Relaxed structures: Si3N4

Biaxial strain was applied to Si3N4 in the (001) plane. Positive strain is tensile. The atoms and the rest of the lattice relaxed, so that the only stress is the imposed one.

Si3N4 (Fd-3m), -0.5% biaxial strain in the (001) plane, relaxed in PBEsol (Quantum ESPRESSO):
{"group": "I4_1/amd", "origin": 2, "cell": {"a": 5.446, "c": 7.768}, "sites": [["N", "16h", 0, 0.0143, 0.2578], ["Si", "4a", 0, 0.25, 0.875], ["Si", "8d", 0, 0, 0.5]]}

Si3N4 (Fd-3m), +0.5% biaxial strain in the (001) plane, relaxed in PBEsol (Quantum ESPRESSO):
{"group": "I4_1/amd", "origin": 2, "cell": {"a": 5.501, "c": 7.713}, "sites": [["N", "16h", 0, 0.0154, 0.257], ["Si", "4a", 0, 0.25, 0.875], ["Si", "8d", 0, 0, 0.5]]}

Si3N4 (Fd-3m), +1% biaxial strain in the (001) plane, relaxed in PBEsol (Quantum ESPRESSO):
{"group": "I4_1/amd", "origin": 2, "cell": {"a": 5.528, "c": 7.685}, "sites": [["N", "16h", 0, 0.0159, 0.2566], ["Si", "4a", 0, 0.25, 0.875], ["Si", "8d", 0, 0, 0.5]]}

Si3N4 (Fd-3m), +1% biaxial strain in the (001) plane, other dimensions held, relaxed in PBEsol (Quantum ESPRESSO):
{"group": "I4_1/amd", "origin": 2, "cell": {"a": 5.528, "c": 7.74}, "sites": [["N", "16h", 0, 0.0156, 0.2571], ["Si", "4a", 0, 0.25, 0.875], ["Si", "8d", 0, 0, 0.5]]}
